Relaxed structures: C

In strained C, one C atom in 32 was replaced by N, As or Sb. All runs used one cell of 32 atoms, in which the atoms and the lattice normal to the strained plane relaxed.

C (R-3m), under +0.5% of biaxial strain in the (111) plane, relaxed in PBEsol (Quantum ESPRESSO):
{"group": "R-3m", "cell": {"a": 2.528, "c": 6.151}, "sites": [["C", "6c", 0, 0, 0.1251]]}

N substituting for C in C (R-3m), under +0.5% of biaxial strain in the (111) plane, 1 in 32, relaxed in PBEsol (Quantum ESPRESSO):
{"group": "R3m", "cell": {"a": 10.11, "c": 6.155}, "sites": [["C", "3a", 0, 0, 0.5049], ["C", "9b", 0.0832, 0.1663, 0.9168], ["C", "9b", 0.0863, 0.1726, 0.1647], ["C", "9b", 0.1662, 0.0831, 0.834], ["C", "9b", 0.1667, 0.3334, 0.5832], ["C", "9b", 0.1667, 0.0834, 0.5825], ["C", "9b", 0.1669, 0.3338, 0.8336], ["C", "18c", 0.0001, 0.2497, 0.4997], ["C", "18c", 0.0835, 0.4168, 0.9168], ["N", "3a", 0, 0, 0.2517]]}

As substituting for C in C (R-3m), under +0.5% of biaxial strain in the (111) plane, 1 in 32, relaxed in PBEsol (Quantum ESPRESSO):
{"group": "R3m", "cell": {"a": 10.11, "c": 6.335}, "sites": [["As", "3a", 0, 0, 0.2546], ["C", "3a", 0, 0, 0.5401], ["C", "9b", 0.0002, 0.5001, 0.2504], ["C", "9b", 0.0857, 0.1713, 0.9121], ["C", "9b", 0.0956, 0.1912, 0.1521], ["C", "9b", 0.1672, 0.3345, 0.8281], ["C", "9b", 0.1684, 0.0842, 0.5929], ["C", "9b", 0.1694, 0.0847, 0.8364], ["C", "18c", 0.0016, 0.2555, 0.2477], ["C", "18c", 0.0032, 0.2504, 0.5005]]}

Sb substituting for C in C (R-3m), under +0.5% of biaxial strain in the (111) plane, 1 in 32, relaxed in PBEsol (Quantum ESPRESSO):
{"group": "R3m", "cell": {"a": 10.11, "c": 6.434}, "sites": [["C", "3a", 0, 0, 0.5585], ["C", "9b", 0.0004, 0.5002, 0.2509], ["C", "9b", 0.0866, 0.1733, 0.9108], ["C", "9b", 0.1003, 0.2006, 0.1446], ["C", "9b", 0.1674, 0.3347, 0.8251], ["C", "9b", 0.1689, 0.0845, 0.5985], ["C", "9b", 0.1707, 0.0853, 0.8383], ["C", "18c", 0.0028, 0.2578, 0.2447], ["C", "18c", 0.0047, 0.2504, 0.5014], ["Sb", "3a", 0, 0, 0.2606]]}
